Relaxed structures: BaSrMgS2I2

The Sr and Ba atoms of BaSrMgS2I2 were arranged in different patterns on the sites that they share. All patterns used one cell of 14 atoms with 4 of these sites, and the atoms and the lattice relaxed.

BaSrMgS2I2 (Cmcm), relaxed in PBEsol (VASP):
{"group": "Cmcm", "cell": {"a": 6.948, "b": 17.195, "c": 6.955}, "sites": [["Ba", "4c", 0, 0.1342, 0.25], ["I", "4c", 0, 0.0701, 0.75], ["I", "4c", 0, 0.4356, 0.75], ["Mg", "4c", 0, 0.2507, 0.75], ["S", "8d", 0.25, 0.25, 0], ["Sr", "4c", 0, 0.3547, 0.25]]}

BaSrMgS2I2 (Cmcm), relaxed in r2SCAN (VASP):
{"group": "Cmcm", "cell": {"a": 7.012, "b": 17.624, "c": 7.019}, "sites": [["Ba", "4c", 0, 0.3658, 0.25], ["I", "4c", 0, 0.0657, 0.75], ["I", "4c", 0, 0.4293, 0.75], ["Mg", "4c", 0, 0.2496, 0.75], ["S", "8d", 0.25, 0.25, 0], ["Sr", "4c", 0, 0.147, 0.25]]}

BaSrMgS2I2 (Cmmm), relaxed in PBEsol (VASP):
{"group": "Cmmm", "cell": {"a": 6.957, "b": 17.153, "c": 6.954}, "sites": [["Ba", "4j", 0, 0.1136, 0.5], ["I", "4i", 0, 0.1856, 0], ["I", "4j", 0, 0.3195, 0.5], ["Mg", "2a", 0, 0, 0], ["Mg", "2c", 0, 0.5, 0.5], ["S", "8o", 0.2463, 0.5, 0.2456], ["Sr", "4i", 0, 0.3927, 0]]}

BaSrMgS2I2 (Cmmm), relaxed in r2SCAN (VASP):
{"group": "Cmmm", "cell": {"a": 7.022, "b": 17.561, "c": 7.018}, "sites": [["Ba", "4j", 0, 0.1135, 0.5], ["I", "4i", 0, 0.1847, 0], ["I", "4j", 0, 0.3202, 0.5], ["Mg", "2a", 0, 0, 0], ["Mg", "2c", 0, 0.5, 0.5], ["S", "8o", 0.2463, 0.5, 0.2456], ["Sr", "4i", 0, 0.3939, 0]]}
